Relaxed structures: MnCl2

Shear strain was applied to MnCl2 between [100] and [010]. The strain is the decrease of the right angle between them, in hundredths of a radian. Only the atoms relaxed in the strained cells.

MnCl2 (C2/m), +0.75% shear strain between [100] and [010], spin-polarized, relaxed in rev-vdW-DF2 (VASP):
{"group": "P-1", "cell": {"a": 3.631, "b": 3.649, "c": 6.168, "alpha": 72.87, "beta": 72.94, "gamma": 60.27}, "sites": [["Cl", "2i", 0.2511, 0.2549, 0.2403], ["Mn", "1a", 0, 0, 0]]}

MnCl2 (C2/m), +1.5% shear strain between [100] and [010], spin-polarized, relaxed in rev-vdW-DF2 (VASP):
{"group": "P-1", "cell": {"a": 3.619, "b": 3.649, "c": 6.166, "alpha": 72.94, "beta": 73.03, "gamma": 60.59}, "sites": [["Cl", "2i", 0.2511, 0.2554, 0.2403], ["Mn", "1a", 0, 0, 0]]}

MnCl2 (C2/m), +2.25% shear strain between [100] and [010], spin-polarized, relaxed in rev-vdW-DF2 (VASP):
{"group": "P-1", "cell": {"a": 3.607, "b": 3.649, "c": 6.164, "alpha": 73.01, "beta": 73.12, "gamma": 60.91}, "sites": [["Cl", "2i", 0.2511, 0.2559, 0.2403], ["Mn", "1a", 0, 0, 0]]}
